Relaxed structures: Cs2Cu3ZrF12

In Cs2Cu3ZrF12, every Cu atom was replaced by Fe, Ni or Zn. Each began in the structure of Cs2Cu3ZrF12, and the atoms and the lattice relaxed within its symmetry.

Cs2Cu3ZrF12 (R-3m), spin-polarized, relaxed in PBE (GPAW):
{"group": "R-3m", "cell": {"a": 7.239, "c": 21.215}, "sites": [["Cs", "6c", 0, 0, 0.1065], ["Cu", "9e", 0, 0.5, 0], ["F", "18h", 0.0665, 0.5332, 0.1132], ["F", "18h", 0.0696, 0.5348, 0.3494], ["Zr", "3b", 0, 0, 0.5]]}
